Relaxed structures: AlN

One point defect at a time was put into AlN: N interstitial; H interstitial. The perfect cell has 48 atoms. Its lattice was held, and the atoms relaxed.

A neutral N interstitial in AlN (P63mc), 48-atom cell, spin-polarized, relaxed in PBE (VASP):
49
Lattice="6.2572 0 5.0165 -3.1286 5.4189 5.0165 -3.1286 -5.4189 5.0165" pbc="T T T"
Al 1.757 0.718 2.665
N 0.051 1.432 2.651
N 0.018 -1.823 4.438
N -1.62 0.832 4.544
N 1.708 0.82 4.546
Al 0.043 1.776 4.814
Al -3.134 1.797 5.045
Al -1.539 4.506 5.035
Al -1.549 -0.951 5.075
Al 1.603 -0.969 5.056
Al 3.218 1.778 5.079
N -3.125 -3.143 6.575
N 0.056 1.789 6.844
N 0.009 -3.656 6.936
N 4.702 -0.963 6.894
N 1.571 -0.945 6.945
N -1.501 4.436 6.934
N -1.49 -0.871 6.972
N -3.11 1.81 6.951
N 3.201 1.775 6.982
Al 3.136 -1.822 7.479
Al -4.674 0.926 7.512
Al -1.498 0.94 7.492
Al 1.574 0.884 7.486
Al 0.064 3.54 7.495
Al -3.103 3.608 7.538
Al 0.02 -1.845 7.557
Al -3.109 -1.586 7.56
Al 4.589 0.724 7.685
N 1.602 -4.55 9.4
N -3.1 -1.758 9.436
N 3.157 -1.765 9.352
N -4.665 0.883 9.419
N -1.535 0.899 9.431
N 1.574 0.896 9.416
N 0.037 3.574 9.422
N 3.168 3.596 9.444
N 0.037 -1.846 9.465
Al 3.153 -3.587 9.804
Al -1.522 -0.913 10.033
Al 1.597 -0.905 10.012
Al -3.112 1.781 10.031
Al 0.025 1.783 10.021
Al 1.596 4.492 10.009
N -1.519 -0.935 11.942
N 1.554 -0.841 11.929
N 0.008 1.794 11.944
Al -1.538 0.865 12.512
Al 0.051 -1.82 12.552

A neutral H interstitial in AlN (P63mc), 48-atom cell, spin-polarized, relaxed in PBE (VASP):
49
Lattice="6.2572 0 5.0165 -3.1286 5.4189 5.0165 -3.1286 -5.4189 5.0165" pbc="T T T"
Al 1.552 0.868 2.552
H -0.001 -1.796 3.807
N -1.548 0.867 4.39
N 1.562 0.876 4.463
Al -3.107 -3.609 5.026
N 0 -1.806 4.959
Al -0.008 1.785 5.026
Al -0.009 -3.666 5.146
Al -1.606 -0.869 5.148
Al 1.615 -0.885 5.148
N 4.639 -0.882 6.817
N -3.121 1.75 6.819
N -1.519 4.551 6.817
N -3.115 -3.624 6.936
N -0.016 1.8 6.936
N 3.131 1.81 6.946
N -0.01 -3.66 7.036
N -1.601 -0.871 7.037
N 1.611 -0.888 7.037
Al -3.129 3.614 7.053
Al 1.579 -4.515 7.542
Al -3.136 -1.82 7.542
Al 0 -1.807 7.51
Al 1.556 0.916 7.543
Al 4.703 0.879 7.497
Al -0.025 3.615 7.496
Al 3.165 -1.8 7.569
Al -1.588 0.931 7.569
N 1.584 -4.492 9.439
N -3.118 -1.836 9.44
N -4.67 0.935 9.406
N 1.534 0.908 9.44
N -0.039 3.616 9.405
N 0 -1.807 9.45
N 3.153 -1.796 9.48
N -1.586 0.919 9.48
N 3.129 3.612 9.465
Al -4.649 -0.873 9.949
Al 1.516 4.538 9.949
Al 0.004 -3.607 10.033
Al -1.561 -0.91 10.033
Al 1.557 -0.903 10.033
Al -0.014 1.823 10.043
Al 3.133 1.753 9.951
N -1.562 -0.907 11.962
N 1.56 -0.904 11.962
N 0.003 1.823 11.953
Al 0 -1.807 12.536
Al 1.579 0.924 12.513
